Relaxed structures: MgCu5S6

The amount of Al in MgCu5S6 was varied, by putting it in place of one Cu atom (site 1 of 5) in cells of 36, 24 and 12 atoms. In each cell the atoms and the lattice relaxed.

Al substituting for Cu (site 1 of 5) in MgCu5S6 (Cm), 6.67% Al, relaxed in PBE:
36
Lattice="-2.5482 0 8.5814 7.0362 5.6098 -0.0953 -7.0362 5.6098 0.0953" pbc="T T T"
S 1.254 1.852 0.531
S 1.254 9.368 0.531
S 1.209 5.61 0.568
Cu 1 3.679 1.841
Cu 1 7.54 1.841
Cu -6.016 5.61 1.935
Mg -2.313 1.858 2.413
Mg -2.283 5.61 2.446
Mg -2.313 9.362 2.413
S 6.123 5.61 2.946
S -0.925 3.725 3.04
S -0.925 7.495 3.04
S 2.575 3.737 3.487
S 2.575 7.482 3.487
S -4.453 5.61 3.582
Cu 2.468 5.61 4.779
Cu -4.639 3.751 4.863
Cu -4.639 7.469 4.863
Cu -0.753 3.751 5.294
Cu -0.753 7.469 5.294
Cu -7.841 5.61 5.409
S 0.39 1.866 5.813
S 0.427 5.61 5.809
S 0.39 9.354 5.813
S -2.824 3.717 6.302
S 4.215 5.61 6.251
S -2.824 7.502 6.302
Al -3.015 5.61 7.582
Cu -3.054 1.85 7.675
Cu -3.054 9.369 7.675
Cu -6.343 3.715 8.141
Cu 0.671 5.61 8.056
Cu -6.343 7.504 8.141
S 1.901 3.754 8.449
S 1.901 7.465 8.449
S -5.089 5.61 8.569

Al substituting for Cu (site 1 of 5) in MgCu5S6 (Cm), 10% Al, relaxed in PBE:
24
Lattice="7.0265 1.8747 -0.0868 -0.0012 7.504 0.0099 -2.5364 -3.7401 8.5947" pbc="T T T"
S 1.212 1.882 0.561
S 1.267 5.635 0.556
Cu 0.991 -0.04 1.854
Cu 1.022 3.8 1.851
Mg 4.721 7.506 2.343
Mg 4.744 3.759 2.358
S 6.1 1.873 2.975
S 6.112 5.637 2.954
S 2.567 -0.005 3.502
S 2.586 3.769 3.498
Cu 2.409 1.875 4.761
Cu 2.411 5.64 4.79
Cu -0.751 -0.001 5.324
Cu -0.762 3.759 5.299
S 0.405 -1.88 5.828
S 0.4 1.886 5.815
S 4.203 1.911 6.242
S 4.206 5.61 6.252
Al 4.02 0.01 7.508
Cu 3.989 3.764 7.657
Cu 0.697 1.903 8.045
Cu 0.698 -1.885 8.064
S 1.942 0.006 8.493
S 1.899 3.762 8.485

Al substituting for Cu (site 1 of 5) in MgCu5S6 (Cm), 20% Al, relaxed in PBE:
12
Lattice="0 -3.7462 0 7.06 1.8731 -0.027 -2.4716 0 8.6558" pbc="T T T"
S 1.24 -1.873 0.551
Cu 1.033 0 1.879
Mg 4.797 0 2.449
S 6.167 -1.873 3.055
S 2.609 0 3.526
Cu 2.405 -1.873 4.79
Cu -0.683 0 5.337
S 0.447 -1.873 5.897
S 4.254 -1.873 6.324
Al 4.105 0 7.691
Cu 0.803 -1.873 8.117
S 2.031 0 8.636
